Crystal record: RuRhNi6 (Pmm2)

This crystal was built from IrRhCo6 (Pmm2; itself made from IrCo3 by substitution) by replacing Ir by Ru, then replacing Co by Ni.

VASP relaxed the cell in PBEsol, with PBE PAW potentials (Ni, Ru_pv, Rh_pv), a 500 eV cutoff, Gaussian smearing of 0.1 eV. A copy was also relaxed with the machine-learned potential MACE-MPA-0 and r2SCAN (VASP).

Computing times, on virtual CPUs of a shared server
Method | k-points | One run
PBEsol (VASP) | 15×5×9 | 3.9 min on 8 CPUs
r2SCAN (VASP) | 15×5×9 | 7.3 min on 16 CPUs
MACE-MPA-0 | n/a | under 1 s on 1 CPU
One run is the wall time to compute the 8-atom cell from scratch, at fixed geometry with those k-points, plus any analysis of its bands, orbitals and charges, which differs between methods.

The density of states is a broadened average over interpolated bands, and can be 20% or more from the value at the Fermi level itself. The spins were started parallel, and another order may lie lower.

The crystal is orthorhombic (Pmm2). Its primitive cell in extended XYZ format, in Å:
8
Lattice="0 0 2.5535 8.0338 0 0 0 4.4306 0" pbc="T T T"
Ni 0 4.427 0
Ni 1.947 1.467 0
Ni 6.087 1.467 0
Ni 0 2.221 1.277
Ni 1.965 3.695 1.277
Ni 6.069 3.695 1.277
Rh 4.017 2.218 1.277
Ru 4.017 0.008 0

Formation energy (eV/atom): PBEsol gives 0.116, MACE-MPA-0 gives 0.095
Spin moment per atom (μB): PBEsol gives 0.36, r2SCAN gives 0.83
Volume per atom (Å³): PBEsol gives 11.36, MACE-MPA-0 gives 11.87
Bulk modulus (GPa): MACE-MPA-0 gives 215
Density of states at E_F (states/eV per atom): PBEsol gives 1.91, r2SCAN gives 1.27

It has no band gap in PBEsol, and the states at the Fermi level are mainly Ni d.

At 0 K, MACE-MPA-0 finds no imaginary vibration in a supercell of 64 atoms. In PBEsol it is unstable against its elements.